Tetragonal Au4Bi3Sb from first principles

Au4Bi3Sb was built from Au4Sn3Sb (I4/mmm) by replacing Sn by Bi.

Method
VASP relaxed the cell in r2SCAN, with PBE PAW potentials (Sb, Au, Bi_d), a 450 eV cutoff, Gaussian smearing of 0.1 eV. A copy was also relaxed with PBEsol (VASP) and the machine-learned potential PET-OMat-S.

Computing times, on virtual CPUs of a shared AMD EPYC server
Method | k-points | One run
r2SCAN (VASP) | 10×10×10 | not given
r2SCAN (GPAW) | 10×10×10 | 12 min on 8 CPUs
PBEsol (VASP) | 10×10×10 | not given
SCAN (VASP) | 10×10×10 | not given
PET-OMat-S | n/a | under 1 s on 1 CPU
One run is the wall time to compute the 8-atom cell from scratch, at fixed geometry with those k-points, plus any analysis of its bands, orbitals and charges, which differs between methods.

The density of states is a broadened average over interpolated bands, and can be 20% or more from the value at the Fermi level itself.

Structure
The crystal is tetragonal (I4/mmm). Its primitive cell in POSCAR format:
Au4Bi3Sb
1.0
-2.9229 2.9229 5.8309
2.9229 -2.9229 5.8309
2.9229 2.9229 -5.8309
Bi Sb Au
3 1 4
Direct
0 0 0
0.75 0.25 0.5
0.25 0.75 0.5
0.5 0.5 0
0.5 0 0.5
0 0.5 0.5
0.2559 0.2559 0
0.7441 0.7441 0

Properties
Formation energy (eV/atom): r2SCAN gives 0.013, PBEsol gives −0.006, PET-OMat-S gives −0.010
Volume per atom (Å³): r2SCAN gives 24.91, PBEsol gives 24.27, PET-OMat-S gives 25.55
Bulk modulus (GPa): PET-OMat-S gives 74
Density of states at E_F (states/eV per atom): r2SCAN gives 0.48, PBEsol gives 0.49

It has no band gap in r2SCAN, and the states at the Fermi level are mainly Bi p and Au d.

Stability
At 0 K, PET-OMat-S finds no imaginary vibration in a supercell of 64 atoms.